ZrTiCu2 (Pmma)

The starting structure is that of CuZr (P2_1/m), with 1/2 of the Zr replaced by Ti in one ordered arrangement.

The geometry is from PBE (VASP, 500 eV cutoff) under symmetry constraints. Values from the machine-learned potential PET-OMat-S follow a separate relaxation.

Computing times, on virtual CPUs of a shared server
Method | k-points | One run
PBE (VASP) | 12×9×4 | 3.4 min on 4 CPUs
PET-OMat-S | n/a | under 1 s on 1 CPU
One run is the wall time to compute the 8-atom cell from scratch, at fixed geometry with those k-points, plus any analysis of its bands, orbitals and charges, which differs between methods.

A machine-learned potential finds that this structure, once disturbed, distorts and gains at least 8 meV per atom. The density of states is a broadened average over interpolated bands, and can be 20% or more from the value at the Fermi level itself.

The crystal is orthorhombic (Pmma). Its primitive cell in POSCAR format:
ZrTiCu2
1.0
3.0767 0 0.0313
0 4.0828 0
-0.1051 0 10.3371
Ti Cu Zr
2 4 2
Direct
0 0.25 0.353
0 0.75 0.647
0 0.25 0.0711
0 0.75 0.9289
0.5 0.25 0.5686
0.5 0.75 0.4314
0.5 0.25 0.8353
0.5 0.75 0.1647

At 0 K, PET-OMat-S finds it unstable, with imaginary vibration in a supercell of 64 atoms (down to 52i cm⁻¹).

Method | Formation energy (eV/atom) | Volume per atom (Å³) | Density of states at E_F (states/eV per atom)
PBE | −0.059 | 16.23 | 1.05
PET-OMat-S | −0.072 | 16.07 | n/a

It has no band gap in PBE, and the states at the Fermi level are mainly Ti d and Zr d.